Relaxed structures: InGaSSe

In InGaSSe, every In atom was replaced by Na, Ag, Au or Tl. Each began in the structure of InGaSSe, and the atoms and the lattice relaxed within its symmetry.

TlGaSSe (P-6m2), relaxed in PBE+D3(BJ):
{"group": "P-6m2", "cell": {"a": 3.855, "c": 16.129}, "sites": [["Ga", "2h", "1/3", "2/3", 0.4237], ["S", "2g", 0, 0, 0.3645], ["Se", "2h", "1/3", "2/3", 0.1801], ["Tl", "2i", "2/3", "1/3", 0.0878]]}

AuGaSSe (P-6m2), held on the lattice of InGaSSe, relaxed in PBE+D3(BJ):
{"group": "P-6m2", "cell": {"a": 3.808, "c": 16.108}, "sites": [["Au", "2i", "2/3", "1/3", 0.0872], ["Ga", "2h", "1/3", "2/3", 0.4231], ["S", "2g", 0, 0, 0.3613], ["Se", "2h", "1/3", "2/3", 0.1537]]}
